Relaxed structures: Ti5Al2C3

Biaxial strain was applied to Ti5Al2C3 in the (0001) plane. Positive strain is tensile. Indices refer to the conventional cell of the ordered crystal (R-3m). The atoms and the rest of the lattice relaxed, so that the only stress is the imposed one.

Ti5Al2C3 (R-3m), relaxed in revTPSS (VASP):
{"group": "R-3m", "cell": {"a": 3.06, "c": 48.246}, "sites": [["Al", "6c", 0, 0, 0.4038], ["C", "3a", 0, 0, 0], ["C", "6c", 0, 0, 0.14], ["Ti", "3b", 0, 0, 0.5], ["Ti", "6c", 0, 0, 0.2159], ["Ti", "6c", 0, 0, 0.3094]]}

Ti5Al2C3 (R-3m), -1% biaxial strain in the (0001) plane, relaxed in PBE (VASP):
{"group": "R-3m", "cell": {"a": 3.044, "c": 48.828}, "sites": [["Al", "6c", 0, 0, 0.4039], ["C", "3a", 0, 0, 0], ["C", "6c", 0, 0, 0.1401], ["Ti", "3b", 0, 0, 0.5], ["Ti", "6c", 0, 0, 0.2155], ["Ti", "6c", 0, 0, 0.3097]]}

Ti5Al2C3 (R-3m), -2% biaxial strain in the (0001) plane, relaxed in PBE (VASP):
{"group": "R-3m", "cell": {"a": 3.013, "c": 49.057}, "sites": [["Al", "6c", 0, 0, 0.4039], ["C", "3a", 0, 0, 0], ["C", "6c", 0, 0, 0.1401], ["Ti", "3b", 0, 0, 0.5], ["Ti", "6c", 0, 0, 0.2156], ["Ti", "6c", 0, 0, 0.3097]]}

Ti5Al2C3 (R-3m), -3% biaxial strain in the (0001) plane, relaxed in PBE (VASP):
{"group": "R-3m", "cell": {"a": 2.982, "c": 49.291}, "sites": [["Al", "6c", 0, 0, 0.4039], ["C", "3a", 0, 0, 0], ["C", "6c", 0, 0, 0.1402], ["Ti", "3b", 0, 0, 0.5], ["Ti", "6c", 0, 0, 0.2157], ["Ti", "6c", 0, 0, 0.3096]]}

Ti5Al2C3 (R-3m), -3% biaxial strain in the (0001) plane, relaxed in revTPSS (VASP):
{"group": "R-3m", "cell": {"a": 2.968, "c": 48.967}, "sites": [["Al", "6c", 0, 0, 0.4039], ["C", "3a", 0, 0, 0], ["C", "6c", 0, 0, 0.1401], ["Ti", "3b", 0, 0, 0.5], ["Ti", "6c", 0, 0, 0.2162], ["Ti", "6c", 0, 0, 0.3093]]}

Ti5Al2C3 (R-3m), -3% biaxial strain in the (0001) plane, other dimensions held, relaxed in PBE (VASP):
{"group": "R-3m", "cell": {"a": 2.982, "c": 48.606}, "sites": [["Al", "6c", 0, 0, 0.4038], ["C", "3a", 0, 0, 0], ["C", "6c", 0, 0, 0.14], ["Ti", "3b", 0, 0, 0.5], ["Ti", "6c", 0, 0, 0.216], ["Ti", "6c", 0, 0, 0.3094]]}
